Relaxed structures: Y4SiGeTe2

In Y4SiGeTe2, every Te atom was replaced by S or Se. Each began in the structure of Y4SiGeTe2, and the atoms and the lattice relaxed within its symmetry.

Y4SiGeS2 (Cmmm), relaxed in PBEsol (GPAW):
{"group": "Cmmm", "cell": {"a": 7.961, "b": 11.253, "c": 3.977}, "sites": [["Ge", "2d", 0, 0, 0.5], ["S", "4e", 0.25, 0.25, 0], ["Si", "2c", 0, 0.5, 0.5], ["Y", "4g", 0.2485, 0.5, 0], ["Y", "4j", 0, 0.2509, 0.5]]}

Y4SiGeSe2 (Cmmm), relaxed in PBEsol (GPAW):
{"group": "Cmmm", "cell": {"a": 8.118, "b": 11.449, "c": 4.054}, "sites": [["Ge", "2c", 0, 0.5, 0.5], ["Se", "4e", 0.25, 0.25, 0], ["Si", "2d", 0, 0, 0.5], ["Y", "4g", 0.2484, 0, 0], ["Y", "4j", 0, 0.2491, 0.5]]}

Y4SiGeSe2 (Cmmm), held on the lattice of Y4SiGeTe2, relaxed in r2SCAN (VASP):
{"group": "Cmmm", "cell": {"a": 8.55, "b": 12.0, "c": 4.265}, "sites": [["Ge", "2d", 0, 0, 0.5], ["Se", "4e", 0.25, 0.25, 0], ["Si", "2c", 0, 0.5, 0.5], ["Y", "4g", 0.2487, 0.5, 0], ["Y", "4j", 0, 0.2508, 0.5]]}

Y4SiGeSe2 (Cmmm), held on the lattice of Y4SiGeTe2, relaxed in PBEsol (GPAW):
{"group": "Cmmm", "cell": {"a": 8.416, "b": 11.831, "c": 4.196}, "sites": [["Ge", "2c", 0, 0.5, 0.5], ["Se", "4e", 0.25, 0.25, 0], ["Si", "2d", 0, 0, 0.5], ["Y", "4g", 0.2482, 0, 0], ["Y", "4j", 0, 0.249, 0.5]]}
